Trigonal Hf5NbC2N4 from first principles

This crystal was modelled from Hf5TiC2N4 (P-3m1; itself made from HfN by substitution) by replacing Ti by Nb.

VASP relaxed the cell in PBEsol, with PBE PAW potentials (C, N, Nb_sv, Hf_pv), a 520 eV cutoff, Gaussian smearing of 0.1 eV. A copy was also relaxed with the machine-learned potential MACE-MPA-0.

Computing times, on virtual CPUs of a shared server
Method | k-points | One run
PBEsol (VASP) | 11×11×2 | not given
r2SCAN (GPAW) | 11×11×2 | 12 min on 8 CPUs
MACE-MPA-0 | n/a | under 1 s on 1 CPU
One run is the wall time to compute the 12-atom cell from scratch, at fixed geometry with those k-points, plus any analysis of its bands, orbitals and charges, which differs between methods.

The density of states is a broadened average over interpolated bands, and can be 20% or more from the value at the Fermi level itself. The formation energy's elemental references include diamond-cubic C.

data_Hf5NbC2N4
_symmetry_space_group_name_H-M 'P-3m1'
_symmetry_Int_Tables_number 164
_cell_length_a 3.188
_cell_length_b 3.188
_cell_length_c 15.572
_cell_angle_alpha 90
_cell_angle_beta 90
_cell_angle_gamma 120
loop_
_atom_site_label
_atom_site_fract_x
_atom_site_fract_y
_atom_site_fract_z
C1 0.6667 0.3333 0.0825
N1 0 0 0.2516
N2 0.3333 0.6667 0.4166
Nb1 0 0 0
Hf1 0.3333 0.6667 0.1638
Hf2 0.6667 0.3333 0.3348
Hf3 0 0 0.5

Method | Formation energy (eV/atom) | Volume per atom (Å³) | Bulk modulus (GPa) | Density of states within 0.4 eV of E_F (states/eV per atom)
PBEsol | −1.623 | 11.42 | n/a | 0.29
MACE-MPA-0 | −1.484 | 11.74 | 280 | n/a

It has no band gap in PBEsol, and the states at the Fermi level are mainly Hf d.

At 0 K, MACE-MPA-0 finds no imaginary vibration in a supercell of 48 atoms.